Computed properties of Ca2MoInN (P4/mmm)

Ca2MoInN was modelled from Ca2IrInN (P4/mmm) by replacing Ir by Mo.

r2SCAN: meta-GGA DFT (our DFT code), gave the structure
HSE06: hybrid DFT (our DFT code), relaxed for itself
PBEsol: plane-wave DFT (our DFT code), relaxed for itself
PBEsol+SOC: plane-wave DFT (VASP), at the r2SCAN geometry

Computing times, on virtual CPUs of a shared AMD EPYC server
Method | k-points | One run
r2SCAN (our DFT code) | 8×8×10 | 78 s on 1 CPU
r2SCAN (VASP) | 8×8×10 | not given
PBEsol (our DFT code) | 8×8×10 | 44 s on 1 CPU
PBEsol+SOC (VASP) | 8×8×10 | not given
r2SCAN (our DFT code, second run) | 8×8×10 | 48 s on 1 CPU
mBEEF (VASP) | 8×8×10 | not given
HSE06 (our DFT code) | 7×7×8 | 53 s on 6 CPUs
PBEsol+DMFT (w2dynamics) | 10×8×8 | not given
One run is the wall time to compute the 5-atom cell from scratch, at fixed geometry with those k-points, plus any analysis of its bands, orbitals and charges, which differs between methods. DMFT's k-points and times are for primitive cells, which can have fewer atoms, and one run covers its bands and all the iterations of its loop.

A machine-learned potential finds that this structure, once disturbed, distorts and gains at least 40 meV per atom. r2SCAN tends to overstate a metal's moments. HSE06 tends to make a metal's bands too wide and its moments too large, so a GGA is often nearer to measurement. The density of states is a broadened average over interpolated bands, and can be 20% or more from the value at the Fermi level itself. Bulk Ca2MoInN was computed with parallel spins. At its relaxed geometry under PBEsol, the lower of two antiparallel starts ends about 25 meV per magnetic atom higher, and no other order was tried. That test may not hold for r2SCAN, which finds much larger moments.

The crystal is tetragonal, P4/mmm (No. 123), with a = 4.998 Å, c = 4.060 Å. Its sites are N 1b (0, 0, 1/2); Ca 2e (0, 1/2, 1/2); In 1c (1/2, 1/2, 0); Mo 1a (0, 0, 0).

Property | r2SCAN | HSE06 | PBEsol | PBEsol+SOC
Formation energy (eV/atom) | −0.469 | −0.341 | −0.407 | n/a
Spin moment per atom (μB) | 0.33 | 0.43 | 0.22 | 0.23
Volume per atom (Å³) | 20.28 | 20.91 | 19.47 | n/a
Bulk modulus (GPa) | n/a | 64 | 80 | n/a
Density of states at E_F (states/eV per atom) | 0.48 | 0.35 | 0.82 | 0.84
Shear modulus (GPa) | n/a | 49 | 50 | n/a
Debye temperature from elasticity (K) | n/a | 379 | 381 | n/a

It has no band gap in r2SCAN. It has none in HSE06 either. Dynamical mean-field theory (PBEsol+DMFT in w2dynamics; U = 3.7 eV and J = 0.53 eV on Mo d; a static U of 6 eV on N p) describes the paramagnet at 600 K. Such results depend on U and J, and some true Mott insulators stay metals. The paramagnet is a metal whose quasiparticles are damped, so its mass enhancement is rough. It has a mass enhancement of 2.6 and unscreened d moments of up to 1.3 μB.

At 0 K, PBEsol finds no imaginary vibration at the zone centre, though the machine-learned potential PET-OMat-S finds it unstable, with imaginary vibration in a supercell of 80 atoms (down to 67i cm⁻¹).